Crystal record: K7TaO6 (R3)

K7TaO6 was built from Li7TaO6 (R3) by replacing Li by K.

r2SCAN: meta-GGA DFT (our DFT code), gave the structure
HSE06: hybrid DFT (VASP), at the r2SCAN geometry
PBEsol: plane-wave DFT (our DFT code), relaxed for itself

Computing times, on virtual CPUs of a shared AMD EPYC server
Method | k-points | One run
r2SCAN (our DFT code) | 5×5×5 | 96 s on 1 CPU
PBEsol (our DFT code) | 5×5×5 | 54 s on 1 CPU
r2SCAN+D3(BJ) (our DFT code) | 5×5×5 | 51 s on 1 CPU
OFR2 (VASP) | 5×5×5 | not given
HSE06 (VASP) | 3×3×3 | not given
DD-RSH-CAM (VASP) | 3×3×3 | not given
HSE06+BSE (VASP) | 5×5×5 | not given
One run is the wall time to compute the 14-atom cell from scratch, at fixed geometry with those k-points, plus any analysis of its bands, orbitals and charges, which differs between methods. One run of DD-RSH-CAM (VASP) leaves out the run for its permittivity. The time of a method with +BSE in its name includes its semilocal bands and screening, but not the run whose gap it borrows.

A machine-learned potential finds that this structure, once disturbed, distorts and gains at least 27 meV per atom.

The crystal is trigonal (R3). Its primitive cell in POSCAR format:
K7TaO6
1.0
3.5935 2.0747 5.5663
-3.5935 2.0747 5.5663
0 -4.1494 5.5663
K O Ta
7 6 1
Direct
0.0051 0.0051 0.0051
0.951 0.1528 0.5474
0.1528 0.5474 0.951
0.5474 0.951 0.1528
0.1765 0.6801 0.4104
0.6801 0.4104 0.1765
0.4104 0.1765 0.6801
0.5813 0.3545 0.8229
0.3545 0.8229 0.5813
0.8229 0.5813 0.3545
0.4639 0.7645 0.9393
0.7645 0.9393 0.4639
0.9393 0.4639 0.7645
0.6529 0.6529 0.6529

Band gap (eV): r2SCAN gives 2.53, HSE06 gives 3.53, PBEsol gives 2.22
Formation energy (eV/atom): r2SCAN gives −1.793, PBEsol gives −1.662
Volume per atom (Å³): r2SCAN gives 17.79, PBEsol gives 17.63
Harmonic-mean electron mass (m_e): r2SCAN gives 0.596, PBEsol gives 0.525
Long-wavelength refractive index: r2SCAN gives 1.77, PBEsol gives 1.85
Highest TO phonon at Γ (cm⁻¹): r2SCAN gives 634, PBEsol gives 621

In r2SCAN the gap is indirect; the valence edge is mainly O p. The hybrid DD-RSH-CAM in the program VASP disagrees on the band gap, giving 5.29 eV. Excitons were added by the Bethe-Salpeter equation (HSE06+BSE, in VASP), on r2SCAN bands moved rigidly to the gap of HSE06. In tests, such excitons' binding energies lay 10 to 90% above those of published calculations. The ions are held still. In a polar crystal their screening weakens the real binding, at times severalfold if it is well under 1 eV. The equation's k-mesh and limited bands can put its refractive index 5% off, or 10% near the absorption edge. HSE06's gap is often 1 to 3 eV too narrow in a wide-gap crystal, and about 1 eV in a thin film, which puts the excitons too low by as much, and an index up to 15% too high. In HSE06+BSE, the lowest direct exciton's binding energy is 0.75 eV and the mean refractive index at 589 nm is 1.92. The binding energy counts from the smallest direct gap, and that exciton is dark or weak.

At 0 K, r2SCAN finds a vibration that is very soft or unstable.